Relaxed structures: BaAu2Sn

In BaAu2Sn, every Au atom was replaced by Cu, Zn or Ag. Each began in the structure of BaAu2Sn, and the atoms and the lattice relaxed within its symmetry.

BaAu2Sn (R-3m), relaxed in PBEsol (our DFT code):
{"group": "R-3m", "cell": {"a": 4.734, "c": 16.674}, "sites": [["Au", "6c", 0, 0, 0.2079], ["Ba", "3a", 0, 0, 0], ["Sn", "3b", 0, 0, 0.5]]}

BaAu2Sn (R-3m), relaxed in WC (GPAW):
{"group": "R-3m", "cell": {"a": 4.739, "c": 16.798}, "sites": [["Au", "6c", 0, 0, 0.2089], ["Ba", "3a", 0, 0, 0], ["Sn", "3b", 0, 0, 0.5]]}

BaAu2Sn (R-3m), relaxed in MS-PBEl (VASP):
{"group": "R-3m", "cell": {"a": 4.729, "c": 17.274}, "sites": [["Au", "6c", 0, 0, 0.2061], ["Ba", "3a", 0, 0, 0], ["Sn", "3b", 0, 0, 0.5]]}

BaAu2Sn (R-3m), relaxed in r2SCAN+SOC (our DFT code):
{"group": "R-3m", "cell": {"a": 4.722, "c": 17.226}, "sites": [["Au", "6c", 0, 0, 0.2084], ["Ba", "3a", 0, 0, 0], ["Sn", "3b", 0, 0, 0.5]]}

BaAu2Sn (R-3m), relaxed in rev-vdW-DF2 (CP2K):
{"group": "R-3m", "cell": {"a": 4.862, "c": 16.771}, "sites": [["Au", "6c", 0, 0, 0.2115], ["Ba", "3a", 0, 0, 0], ["Sn", "3b", 0, 0, 0.5]]}

BaCu2Sn (R-3m), relaxed in PBEsol (our DFT code):
{"group": "R-3m", "cell": {"a": 4.463, "c": 16.694}, "sites": [["Ba", "3a", 0, 0, 0], ["Cu", "6c", 0, 0, 0.1889], ["Sn", "3b", 0, 0, 0.5]]}

BaCu2Sn (R-3m), relaxed in WC (GPAW):
{"group": "R-3m", "cell": {"a": 4.471, "c": 16.759}, "sites": [["Ba", "3a", 0, 0, 0], ["Cu", "6c", 0, 0, 0.1895], ["Sn", "3b", 0, 0, 0.5]]}

BaCu2Sn (R-3m), relaxed in r2SCAN+SOC (our DFT code):
{"group": "R-3m", "cell": {"a": 4.504, "c": 16.957}, "sites": [["Ba", "3a", 0, 0, 0], ["Cu", "6c", 0, 0, 0.1876], ["Sn", "3b", 0, 0, 0.5]]}

BaCu2Sn (R-3m), relaxed in HSE06 (our DFT code):
{"group": "R-3m", "cell": {"a": 4.557, "c": 16.906}, "sites": [["Ba", "3a", 0, 0, 0], ["Cu", "6c", 0, 0, 0.188], ["Sn", "3b", 0, 0, 0.5]]}

BaCu2Sn (R-3m), relaxed in rev-vdW-DF2 (CP2K):
{"group": "R-3m", "cell": {"a": 4.574, "c": 16.869}, "sites": [["Ba", "3a", 0, 0, 0], ["Cu", "6c", 0, 0, 0.1919], ["Sn", "3b", 0, 0, 0.5]]}

BaZn2Sn (R-3m), relaxed in PBEsol (our DFT code):
{"group": "R-3m", "cell": {"a": 4.613, "c": 16.928}, "sites": [["Ba", "3a", 0, 0, 0], ["Sn", "3b", 0, 0, 0.5], ["Zn", "6c", 0, 0, 0.2138]]}

BaZn2Sn (R-3m), relaxed in WC (GPAW):
{"group": "R-3m", "cell": {"a": 4.601, "c": 17.134}, "sites": [["Ba", "3a", 0, 0, 0], ["Sn", "3b", 0, 0, 0.5], ["Zn", "6c", 0, 0, 0.2138]]}

BaZn2Sn (R-3m), relaxed in r2SCAN+SOC (our DFT code):
{"group": "R-3m", "cell": {"a": 4.617, "c": 17.738}, "sites": [["Ba", "3a", 0, 0, 0], ["Sn", "3b", 0, 0, 0.5], ["Zn", "6c", 0, 0, 0.2128]]}

BaZn2Sn (R-3m), relaxed in HSE06 (our DFT code):
{"group": "R-3m", "cell": {"a": 4.68, "c": 17.608}, "sites": [["Ba", "3a", 0, 0, 0], ["Sn", "3b", 0, 0, 0.5], ["Zn", "6c", 0, 0, 0.2131]]}

BaZn2Sn (R-3m), relaxed in rev-vdW-DF2 (CP2K):
{"group": "R-3m", "cell": {"a": 4.782, "c": 17.078}, "sites": [["Ba", "3a", 0, 0, 0], ["Sn", "3b", 0, 0, 0.5], ["Zn", "6c", 0, 0, 0.2164]]}

BaAg2Sn (R-3m), relaxed in PBEsol (our DFT code):
{"group": "R-3m", "cell": {"a": 4.785, "c": 16.613}, "sites": [["Ag", "6c", 0, 0, 0.1998], ["Ba", "3a", 0, 0, 0], ["Sn", "3b", 0, 0, 0.5]]}

BaAg2Sn (R-3m), relaxed in WC (GPAW):
{"group": "R-3m", "cell": {"a": 4.783, "c": 16.717}, "sites": [["Ag", "6c", 0, 0, 0.2001], ["Ba", "3a", 0, 0, 0], ["Sn", "3b", 0, 0, 0.5]]}

BaAg2Sn (R-3m), relaxed in MS-PBEl (VASP):
{"group": "R-3m", "cell": {"a": 4.825, "c": 17.137}, "sites": [["Ag", "6c", 0, 0, 0.1976], ["Ba", "3a", 0, 0, 0], ["Sn", "3b", 0, 0, 0.5]]}

BaAg2Sn (R-3m), relaxed in r2SCAN+SOC (our DFT code):
{"group": "R-3m", "cell": {"a": 4.852, "c": 16.813}, "sites": [["Ag", "6c", 0, 0, 0.1986], ["Ba", "3a", 0, 0, 0], ["Sn", "3b", 0, 0, 0.5]]}

BaAg2Sn (R-3m), relaxed in HSE06 (our DFT code):
{"group": "R-3m", "cell": {"a": 4.873, "c": 16.943}, "sites": [["Ag", "6c", 0, 0, 0.1983], ["Ba", "3a", 0, 0, 0], ["Sn", "3b", 0, 0, 0.5]]}

BaAg2Sn (R-3m), relaxed in rev-vdW-DF2 (CP2K):
{"group": "R-3m", "cell": {"a": 4.923, "c": 16.639}, "sites": [["Ag", "6c", 0, 0, 0.2037], ["Ba", "3a", 0, 0, 0], ["Sn", "3b", 0, 0, 0.5]]}

BaCu2Sn (R-3m), held on the lattice of BaAu2Sn, relaxed in r2SCAN (our DFT code):
{"group": "R-3m", "cell": {"a": 4.755, "c": 17.106}, "sites": [["Ba", "3a", 0, 0, 0], ["Cu", "6c", 0, 0, 0.1844], ["Sn", "3b", 0, 0, 0.5]]}

BaCu2Sn (R-3m), held on the lattice of BaAu2Sn, relaxed in PBEsol (our DFT code):
{"group": "R-3m", "cell": {"a": 4.733, "c": 16.672}, "sites": [["Ba", "3a", 0, 0, 0], ["Cu", "6c", 0, 0, 0.1859], ["Sn", "3b", 0, 0, 0.5]]}

BaCu2Sn (R-3m), held on the lattice of BaAu2Sn, relaxed in WC (GPAW):
{"group": "R-3m", "cell": {"a": 4.739, "c": 16.799}, "sites": [["Ba", "3a", 0, 0, 0], ["Cu", "6c", 0, 0, 0.1864], ["Sn", "3b", 0, 0, 0.5]]}

BaCu2Sn (R-3m), held on the lattice of BaAu2Sn, relaxed in r2SCAN+SOC (our DFT code):
{"group": "R-3m", "cell": {"a": 4.722, "c": 17.226}, "sites": [["Ba", "3a", 0, 0, 0], ["Cu", "6c", 0, 0, 0.1841], ["Sn", "3b", 0, 0, 0.5]]}

BaCu2Sn (R-3m), held on the lattice of BaAu2Sn, relaxed in HSE06 (our DFT code):
{"group": "R-3m", "cell": {"a": 4.809, "c": 16.885}, "sites": [["Ba", "3a", 0, 0, 0], ["Cu", "6c", 0, 0, 0.1874], ["Sn", "3b", 0, 0, 0.5]]}

BaCu2Sn (R-3m), held on the lattice of BaAu2Sn, relaxed in rev-vdW-DF2 (CP2K):
{"group": "R-3m", "cell": {"a": 4.863, "c": 16.761}, "sites": [["Ba", "3a", 0, 0, 0], ["Cu", "6c", 0, 0, 0.1912], ["Sn", "3b", 0, 0, 0.5]]}
